Relaxed structures: TaMoN2

Films of TaMoN2 with (10-10) faces were cut to different thicknesses. Each has the bulk's composition, and bare surfaces. The in-plane lattice was held at the bulk's, and all atoms relaxed.

The (10-10) surface of TaMoN2 (P-3m1), 5.0 Å film, relaxed in PBEsol (Quantum ESPRESSO):
8
Lattice="2.8632 0 0 0 5.734 0 0 0 17.1389" pbc="T T F"
N 0 4.388 6.696
Ta 1.432 3.002 7.341
Mo 1.432 5.719 7.454
N 0 1.479 7.984
N 1.432 4.255 9.155
Mo 0 0.015 9.685
Ta 0 2.732 9.798
N 1.432 1.347 10.443

The (10-10) surface of TaMoN2 (P-3m1), 7.4 Å film, relaxed in PBEsol (Quantum ESPRESSO):
12
Lattice="2.8632 0 0 0 5.734 0 0 0 19.6222" pbc="T T F"
N 0 4.419 6.7
Ta 1.432 3.022 7.296
Mo 1.432 0.016 7.453
N 0 1.503 8.041
N 1.432 4.291 9.003
Mo 0 0 9.811
Ta 0 2.867 9.811
N 1.432 1.443 10.619
N 0 4.231 11.582
Mo 1.432 5.718 12.169
Ta 1.432 2.713 12.326
N 0 1.315 12.922

The (10-10) surface of TaMoN2 (P-3m1), 9.9 Å film, relaxed in PBEsol (Quantum ESPRESSO):
16
Lattice="2.8632 0 0 0 5.734 0 0 0 22.1055" pbc="T T F"
N 0 4.424 6.698
Ta 1.432 3.035 7.309
Mo 1.432 0.014 7.488
N 0 1.495 8.003
N 1.432 4.294 9.007
Mo 0 0.023 9.757
Ta 0 2.862 9.791
N 1.432 1.402 10.649
N 0 4.333 11.457
Ta 1.432 2.872 12.314
Mo 1.432 5.711 12.348
N 0 1.44 13.099
N 1.432 4.239 14.103
Mo 0 5.721 14.617
Ta 0 2.699 14.797
N 1.432 1.31 15.408
